Relaxed structures: Y2CoNi3Si4

Biaxial strain was applied to Y2CoNi3Si4 in the (100) plane. Positive strain is tensile. The atoms and the rest of the lattice relaxed, so that the only stress is the imposed one.

Y2CoNi3Si4 (P-4m2), +0.5% biaxial strain in the (100) plane, spin-polarized, relaxed in PBEsol (VASP):
{"group": "Pmm2", "cell": {"a": 3.873, "b": 3.906, "c": 9.549}, "sites": [["Co", "1a", 0, 0, 0.0005], ["Ni", "1b", 0, 0.5, 0.3718], ["Ni", "1c", 0.5, 0, 0.6282], ["Ni", "1d", 0.5, 0.5, 0.9995], ["Si", "1a", 0, 0, 0.4996], ["Si", "1b", 0, 0.5, 0.1291], ["Si", "1c", 0.5, 0, 0.8709], ["Si", "1d", 0.5, 0.5, 0.5004], ["Y", "1b", 0, 0.5, 0.7483], ["Y", "1c", 0.5, 0, 0.2516]]}

Y2CoNi3Si4 (P-4m2), +1% biaxial strain in the (100) plane, spin-polarized, relaxed in PBEsol (VASP):
{"group": "Pmm2", "cell": {"a": 3.859, "b": 3.925, "c": 9.597}, "sites": [["Co", "1a", 0, 0, 0.001], ["Ni", "1b", 0, 0.5, 0.3717], ["Ni", "1c", 0.5, 0, 0.6284], ["Ni", "1d", 0.5, 0.5, 0.999], ["Si", "1a", 0, 0, 0.4991], ["Si", "1b", 0, 0.5, 0.1291], ["Si", "1c", 0.5, 0, 0.871], ["Si", "1d", 0.5, 0.5, 0.5009], ["Y", "1b", 0, 0.5, 0.7483], ["Y", "1c", 0.5, 0, 0.2515]]}

Y2CoNi3Si4 (P-4m2), +1.5% biaxial strain in the (100) plane, spin-polarized, relaxed in PBEsol (VASP):
{"group": "Pmm2", "cell": {"a": 3.845, "b": 3.945, "c": 9.644}, "sites": [["Co", "1a", 0, 0, 0.0015], ["Ni", "1b", 0, 0.5, 0.3716], ["Ni", "1c", 0.5, 0, 0.6285], ["Ni", "1d", 0.5, 0.5, 0.9986], ["Si", "1a", 0, 0, 0.4987], ["Si", "1b", 0, 0.5, 0.129], ["Si", "1c", 0.5, 0, 0.8711], ["Si", "1d", 0.5, 0.5, 0.5013], ["Y", "1b", 0, 0.5, 0.7483], ["Y", "1c", 0.5, 0, 0.2514]]}

Y2CoNi3Si4 (P-4m2), +1.5% biaxial strain in the (100) plane, other dimensions held, spin-polarized, relaxed in PBEsol (VASP):
{"group": "Pmm2", "cell": {"a": 3.886, "b": 3.945, "c": 9.644}, "sites": [["Co", "1a", 0, 0, 0.0008], ["Ni", "1b", 0, 0.5, 0.3721], ["Ni", "1c", 0.5, 0, 0.6279], ["Ni", "1d", 0.5, 0.5, 0.9992], ["Si", "1a", 0, 0, 0.4993], ["Si", "1b", 0, 0.5, 0.1287], ["Si", "1c", 0.5, 0, 0.8714], ["Si", "1d", 0.5, 0.5, 0.5008], ["Y", "1b", 0, 0.5, 0.7483], ["Y", "1c", 0.5, 0, 0.2516]]}
